LaAl2NbO7 (Cmcm)

This crystal was built from La3NbO7 (Cmcm) by replacing 66.7% of the La by Y in an ordered pattern, then replacing Y by Al.

PBE: plane-wave DFT (VASP), gave the structure
MACE-MPA-0: machine-learned potential, relaxed for itself

Computing times, on virtual CPUs of a shared server
Method | k-points | One run
PBE (VASP) | 6×6×5 | 3.5 min on 8 CPUs
MACE-MPA-0 | n/a | under 1 s on 1 CPU
One run is the wall time to compute the 22-atom cell from scratch, at fixed geometry with those k-points, plus any analysis of its bands, orbitals and charges, which differs between methods.

A machine-learned potential finds that this structure, once disturbed, distorts and gains at least 42 meV per atom.

The crystal is orthorhombic (Cmcm). Its primitive cell in extended XYZ format, in Å:
22
Lattice="5.2705 -3.3659 0 5.2705 3.3659 0 0 0 7.5372" pbc="T T T"
O 5.271 0.697 5.653
O 5.271 -0.697 1.884
O 8.656 -0.148 5.653
O 1.885 0.148 1.884
O 1.885 -0.148 5.653
O 8.656 0.148 1.884
O 6.622 -1.365 7.113
O 3.919 1.365 3.345
O 3.919 -1.365 7.113
O 6.622 1.365 3.345
O 6.622 -1.365 4.192
O 3.919 1.365 0.424
O 6.622 1.365 0.424
O 3.919 -1.365 4.192
Nb 5.271 0 0
Nb 5.271 0 3.769
Al 2.914 -1.671 5.653
Al 7.627 1.671 1.884
Al 2.914 1.671 1.884
Al 7.627 -1.671 5.653
La 0 0 3.769
La 0 0 0

La has 8 O at 2.45 to 2.67 Å; Nb has 6 O at 1.97 to 2.01 Å; Al has 4 O at 1.80 to 1.90 Å.

Property | PBE | MACE-MPA-0
Band gap (eV) | 3.41 | n/a
Formation energy (eV/atom) | −2.924 | −3.032
Volume per atom (Å³) | 12.16 | 12.35

In PBE the gap is direct; the valence edge is mainly O p; the conduction edge is mainly Nb d.

At 0 K, MACE-MPA-0 finds it unstable against strain.